Relaxed structures: AuAg2Sn

In AuAg2Sn, one Sn atom in 8 was replaced by Cd or In. All runs used one cell of 32 atoms, in which the atoms and the lattice relaxed.

Cd substituting for Sn in AuAg2Sn (P4/mmm), 1 in 8, relaxed in r2SCAN:
{"group": "I4/mmm", "cell": {"a": 11.722, "c": 8.735}, "sites": [["Ag", "16k", 0.1251, 0.3749, 0.25], ["Ag", "16m", 0.124, 0.124, 0.2487], ["Au", "8i", 0, 0.2481, 0], ["Au", "8j", 0, 0.2511, 0.5], ["Cd", "2a", 0, 0, 0], ["Sn", "2b", 0, 0, 0.5], ["Sn", "4c", 0, 0.5, 0], ["Sn", "8h", 0.2492, 0.2492, 0]]}

Cd substituting for Sn in AuAg2Sn (P4/mmm), 1 in 8, relaxed in PBEsol:
{"group": "I4/mmm", "cell": {"a": 11.632, "c": 8.579}, "sites": [["Ag", "16k", 0.1251, 0.3749, 0.25], ["Ag", "16m", 0.1241, 0.1241, 0.2485], ["Au", "8i", 0, 0.2483, 0], ["Au", "8j", 0, 0.2508, 0.5], ["Cd", "2a", 0, 0, 0], ["Sn", "2b", 0, 0, 0.5], ["Sn", "4c", 0, 0.5, 0], ["Sn", "8h", 0.2496, 0.2496, 0]]}

In substituting for Sn in AuAg2Sn (P4/mmm), 1 in 8, relaxed in r2SCAN:
{"group": "I4/mmm", "cell": {"a": 11.717, "c": 8.777}, "sites": [["Ag", "16k", 0.1251, 0.3749, 0.25], ["Ag", "16m", 0.1243, 0.1243, 0.2486], ["Au", "8i", 0, 0.2487, 0], ["Au", "8j", 0, 0.2503, 0.5], ["In", "2a", 0, 0, 0], ["Sn", "2b", 0, 0, 0.5], ["Sn", "4c", 0, 0.5, 0], ["Sn", "8h", 0.2499, 0.2499, 0.5]]}

In substituting for Sn in AuAg2Sn (P4/mmm), 1 in 8, relaxed in PBEsol:
{"group": "I4/mmm", "cell": {"a": 11.63, "c": 8.617}, "sites": [["Ag", "16k", 0.1251, 0.3749, 0.25], ["Ag", "16m", 0.1244, 0.1244, 0.2487], ["Au", "8i", 0, 0.2489, 0], ["Au", "8j", 0, 0.2501, 0.5], ["In", "2a", 0, 0, 0], ["Sn", "2b", 0, 0, 0.5], ["Sn", "4c", 0, 0.5, 0], ["Sn", "8h", 0.2499, 0.2499, 0.5]]}
